BaIrGe (P4/nmm)

The starting structure is a calculated one from the Open Quantum Materials Database.

Method
The geometry is from r2SCAN (our DFT code, 500 eV cutoff) under symmetry constraints. Single-point runs followed with the hybrid HSE06 (our DFT code) and the hybrid HISS+SOC (our DFT code). Values from PBEsol (our DFT code) follow a separate relaxation.

Computing times, on virtual CPUs of a shared AMD EPYC server
Method | k-points | One run
r2SCAN (our DFT code) | 9×9×4 | 66 s on 1 CPU
r2SCAN (VASP) | 9×9×4 | not given
PBEsol (our DFT code) | 9×9×4 | 40 s on 1 CPU
r2SCAN-L (VASP) | 9×9×4 | not given
r2SCAN+SOC (our DFT code) | 9×9×4 | 2.4 min on 2 CPUs
HSE06 (our DFT code) | 9×9×4 | 73 s on 8 CPUs
HISS+SOC (our DFT code) | 9×9×4 | 6.8 min on 16 CPUs
One run is the wall time to compute the 6-atom cell from scratch, at fixed geometry with those k-points, plus any analysis of its bands, orbitals and charges, which differs between methods.

HSE06 tends to make a metal's bands too wide and its moments too large, so a GGA is often nearer to measurement. HISS+SOC tends to make a metal's bands too wide and its moments too large, so a GGA is often nearer to measurement. HISS is a doubly range-separated hybrid on PBE, with exact exchange only at middle range. The density of states is a broadened average over interpolated bands, and can be 20% or more from the value at the Fermi level itself.

Properties
Property | Method and value
Formation energy (eV/atom) | r2SCAN gives −0.674, PBEsol gives −0.600
Volume per atom (Å³) | r2SCAN gives 29.51, PBEsol gives 27.38
Bulk modulus (GPa) | PBEsol gives 26
Density of states at E_F (states/eV per atom) | r2SCAN gives 0.63, HSE06 gives 0.56, PBEsol gives 0.75, HISS+SOC gives 0.54
Shear modulus (GPa) | PBEsol gives 20
Debye temperature from elasticity (K) | PBEsol gives 172
Highest phonon at Γ (cm⁻¹) | PBEsol gives 239

It has no band gap in r2SCAN. It has none in HSE06 or HISS+SOC either.

Stability
At 0 K, PBEsol finds no imaginary vibration at the zone centre.

Structure
Tetragonal, P4/nmm (No. 129, origin choice 1), with a = 4.201 Å, c = 10.033 Å
Ge 2c (0, 1/2, 0.1293)
Ba 2c (1/2, 0, 0.2851)
Ir 2a (0, 0, 0)